Relaxed structures: PdTeSe

In PdTeSe, one Se atom in 9 was replaced by C, S or I. All runs used one cell of 27 atoms, in which the atoms and the lattice relaxed.

PdTeSe (P3m1), relaxed in r2SCAN (VASP):
{"group": "P3m1", "cell": {"a": 3.927, "c": 5.046}, "sites": [["Pd", "1a", 0, 0, 0.9909], ["Se", "1b", "1/3", "2/3", 0.7403], ["Te", "1c", "2/3", "1/3", 0.2688]]}

PdTeSe (P3m1), relaxed in optB88-vdW (CP2K):
{"group": "P3m1", "cell": {"a": 3.977, "c": 5.129}, "sites": [["Pd", "1a", 0, 0, 0.9882], ["Se", "1b", "1/3", "2/3", 0.7387], ["Te", "1c", "2/3", "1/3", 0.2731]]}

C substituting for Se in PdTeSe (P3m1), 1 in 9, relaxed in r2SCAN (VASP):
{"group": "R3m", "cell": {"a": 11.667, "c": 15.227}, "sites": [["C", "3a", 0, 0, 0.4115], ["Pd", "9b", 0.2005, 0.1003, 0.4414], ["Pd", "9b", 0.2212, 0.4424, 0.4404], ["Pd", "9b", 0.2214, 0.4427, 0.7684], ["Se", "3a", 0, 0, 0.0213], ["Se", "3a", 0, 0, 0.6902], ["Se", "18c", 0.0014, 0.3265, 0.3539], ["Te", "9b", 0.108, 0.554, 0.2078], ["Te", "9b", 0.1085, 0.5543, 0.5315], ["Te", "9b", 0.1101, 0.5551, 0.8616]]}

C substituting for Se in PdTeSe (P3m1), 1 in 9, relaxed in PBEsol (VASP):
{"group": "R3m", "cell": {"a": 11.599, "c": 14.684}, "sites": [["C", "3a", 0, 0, 0.4096], ["Pd", "9b", 0.1992, 0.0996, 0.4397], ["Pd", "9b", 0.2211, 0.4423, 0.7674], ["Pd", "9b", 0.2212, 0.4424, 0.4409], ["Se", "3a", 0, 0, 0.019], ["Se", "3a", 0, 0, 0.6902], ["Se", "18c", 0.0013, 0.3264, 0.352], ["Te", "9b", 0.1074, 0.5537, 0.8624], ["Te", "9b", 0.1074, 0.5537, 0.2109], ["Te", "9b", 0.1077, 0.5538, 0.5351]]}

C substituting for Se in PdTeSe (P3m1), 1 in 9, relaxed in optB88-vdW (CP2K):
{"group": "R3m", "cell": {"a": 11.815, "c": 15.486}, "sites": [["C", "3a", 0, 0, 0.4089], ["Pd", "9b", 0.1969, 0.0984, 0.4391], ["Pd", "9b", 0.2212, 0.4423, 0.4403], ["Pd", "9b", 0.2213, 0.4425, 0.7674], ["Se", "3a", 0, 0, 0.0203], ["Se", "3a", 0, 0, 0.691], ["Se", "18c", 0.0019, 0.3264, 0.3539], ["Te", "9b", 0.1068, 0.5534, 0.2106], ["Te", "9b", 0.1084, 0.5542, 0.8616], ["Te", "9b", 0.1085, 0.5543, 0.5333]]}

S substituting for Se in PdTeSe (P3m1), 1 in 9, relaxed in r2SCAN (VASP):
{"group": "R3m", "cell": {"a": 11.747, "c": 15.125}, "sites": [["Pd", "9b", 0.2179, 0.109, 0.1081], ["Pd", "9b", 0.222, 0.4439, 0.4403], ["Pd", "9b", 0.2221, 0.4443, 0.1082], ["S", "3a", 0, 0, 0.0337], ["Se", "3a", 0, 0, 0.358], ["Se", "3a", 0, 0, 0.6912], ["Se", "18c", 0.0008, 0.3323, 0.0234], ["Te", "9b", 0.1084, 0.5542, 0.5323], ["Te", "9b", 0.1097, 0.5549, 0.8692], ["Te", "9b", 0.1102, 0.5551, 0.2009]]}

S substituting for Se in PdTeSe (P3m1), 1 in 9, relaxed in PBEsol (VASP):
{"group": "R3m", "cell": {"a": 11.677, "c": 14.561}, "sites": [["Pd", "9b", 0.2177, 0.1089, 0.44], ["Pd", "9b", 0.222, 0.4441, 0.7736], ["Pd", "9b", 0.2222, 0.4444, 0.441], ["S", "3a", 0, 0, 0.3629], ["Se", "3a", 0, 0, 0.0228], ["Se", "3a", 0, 0, 0.6893], ["Se", "18c", 0.0005, 0.3326, 0.355], ["Te", "9b", 0.1081, 0.5541, 0.8687], ["Te", "9b", 0.1101, 0.555, 0.2046], ["Te", "9b", 0.1103, 0.5552, 0.5371]]}

S substituting for Se in PdTeSe (P3m1), 1 in 9, relaxed in optB88-vdW (CP2K):
{"group": "R3m", "cell": {"a": 11.895, "c": 15.367}, "sites": [["Pd", "9b", 0.2172, 0.1086, 0.4401], ["Pd", "9b", 0.2219, 0.4439, 0.7728], ["Pd", "9b", 0.2221, 0.4442, 0.4408], ["S", "3a", 0, 0, 0.3658], ["Se", "3a", 0, 0, 0.0237], ["Se", "3a", 0, 0, 0.6908], ["Se", "18c", 0.0008, 0.3322, 0.3564], ["Te", "9b", 0.1086, 0.5543, 0.8671], ["Te", "9b", 0.1101, 0.555, 0.2039], ["Te", "9b", 0.1104, 0.5552, 0.5357]]}

I substituting for Se in PdTeSe (P3m1), 1 in 9, relaxed in r2SCAN (VASP):
{"group": "R3m", "cell": {"a": 11.81, "c": 15.622}, "sites": [["I", "3a", 0, 0, 0.0117], ["Pd", "9b", 0.2204, 0.4409, 0.7765], ["Pd", "9b", 0.2218, 0.1109, 0.4427], ["Pd", "9b", 0.222, 0.444, 0.4409], ["Se", "3a", 0, 0, 0.3587], ["Se", "3a", 0, 0, 0.6885], ["Se", "18c", 0.0001, 0.3327, 0.3624], ["Te", "9b", 0.1102, 0.2205, 0.5325], ["Te", "9b", 0.1106, 0.5553, 0.8681], ["Te", "9b", 0.1107, 0.5553, 0.5281]]}

I substituting for Se in PdTeSe (P3m1), 1 in 9, relaxed in PBEsol (VASP):
{"group": "R3m", "cell": {"a": 11.762, "c": 14.826}, "sites": [["I", "3a", 0, 0, 0.3479], ["Pd", "9b", 0.2209, 0.4418, 0.1093], ["Pd", "9b", 0.2219, 0.1109, 0.775], ["Pd", "9b", 0.2221, 0.4441, 0.7738], ["Se", "3a", 0, 0, 0.0216], ["Se", "3a", 0, 0, 0.6895], ["Se", "18c", 0.0003, 0.3325, 0.6913], ["Te", "9b", 0.1084, 0.5542, 0.865], ["Te", "9b", 0.109, 0.5545, 0.2057], ["Te", "9b", 0.1108, 0.2215, 0.8689]]}

I substituting for Se in PdTeSe (P3m1), 1 in 9, relaxed in optB88-vdW (CP2K):
{"group": "R3m", "cell": {"a": 11.973, "c": 15.746}, "sites": [["I", "3a", 0, 0, 0.0129], ["Pd", "9b", 0.2201, 0.4403, 0.7756], ["Pd", "9b", 0.2219, 0.1109, 0.4415], ["Pd", "9b", 0.222, 0.4441, 0.4404], ["Se", "3a", 0, 0, 0.3585], ["Se", "3a", 0, 0, 0.69], ["Se", "18c", 0.0005, 0.3327, 0.3603], ["Te", "9b", 0.1092, 0.5546, 0.5306], ["Te", "9b", 0.11, 0.555, 0.8698], ["Te", "9b", 0.1107, 0.2213, 0.5344]]}
